Relaxed structures: YAlN2

In YAlN2, every Al atom was replaced by Sc or Ga. Each began in the structure of YAlN2, and the atoms and the lattice relaxed within its symmetry.

YAlN2 (P3m1), relaxed in LDA (Quantum ESPRESSO):
{"group": "P3m1", "cell": {"a": 3.433, "c": 5.398}, "sites": [["Al", "1a", 0, 0, 0.9934], ["N", "1a", 0, 0, 0.6518], ["N", "1c", "2/3", "1/3", 0.0816], ["Y", "1c", "2/3", "1/3", 0.5096]]}

YScN2 (P3m1), relaxed in LDA (Quantum ESPRESSO):
{"group": "P3m1", "cell": {"a": 3.803, "c": 4.717}, "sites": [["N", "1a", 0, 0, 0.5894], ["N", "1c", "2/3", "1/3", 0.0599], ["Sc", "1a", 0, 0, 0.0382], ["Y", "1c", "2/3", "1/3", 0.5489]]}

YScN2 (P3m1), held on the lattice of YAlN2, relaxed in PBEsol (VASP):
{"group": "P3m1", "cell": {"a": 3.459, "c": 5.436}, "sites": [["N", "1a", 0, 0, 0.633], ["N", "1c", "2/3", "1/3", 0.0953], ["Sc", "1a", 0, 0, 0.0026], ["Y", "1c", "2/3", "1/3", 0.5056]]}

YScN2 (P3m1), held on the lattice of YAlN2, relaxed in LDA (Quantum ESPRESSO):
{"group": "P3m1", "cell": {"a": 3.433, "c": 5.399}, "sites": [["N", "1a", 0, 0, 0.6341], ["N", "1c", "2/3", "1/3", 0.0943], ["Sc", "1a", 0, 0, 0.0026], ["Y", "1c", "2/3", "1/3", 0.5054]]}
